MnFePd3Pt3 (P2/m)

This crystal was built from MnFePd3Ni3 (P2/m; itself made from Ni3Fe by substitution) by replacing Ni by Pt.

We optimised the atoms and lattice with plane-wave PBEsol in VASP, keeping the symmetry. For comparison we relaxed it with the machine-learned potential MACE-MPA-0.

Computing times, on virtual CPUs of a shared Intel Xeon server
Method | k-points | One run
PBEsol (VASP) | 7×10×7 | 3.2 min on 12 CPUs
revTPSS (VASP) | 7×10×7 | 11 min on 12 CPUs
MACE-MPA-0 | n/a | under 1 s on 1 CPU
One run is the wall time to compute the 8-atom cell from scratch, at fixed geometry with those k-points, plus any analysis of its bands, orbitals and charges, which differs between methods.

The formation energy's elemental references include antiferromagnetic fcc Mn. The density of states is a broadened average over interpolated bands, and can be 20% or more from the value at the Fermi level itself. The spins were started parallel, and another order may lie lower.

Property | PBEsol | MACE-MPA-0
Formation energy (eV/atom) | −0.205 | −0.243
Spin moment per atom (μB) | 1.08 | n/a
Volume per atom (Å³) | 14.26 | 15.07
Bulk modulus (GPa) | n/a | 194
Density of states at E_F (states/eV per atom) | 0.79 | n/a

It has no band gap in PBEsol, and the states at the Fermi level are mainly Pt d and Pd d.

At 0 K, MACE-MPA-0 finds no imaginary vibration in a supercell of 64 atoms.

The crystal is monoclinic (P2/m). Its primitive cell in fractional coordinates:
a, b, c = 5.438, 3.857, 5.44 Å; α, β, γ = 90°, 90.13°, 90°
Mn 0 0 0
Fe 0.5 0 0.5
Pt 0.5 0 0
Pt 0.7463 0.5 0.7467
Pt 0.2537 0.5 0.2533
Pd 0.7506 0.5 0.2514
Pd 0 0 0.5
Pd 0.2494 0.5 0.7486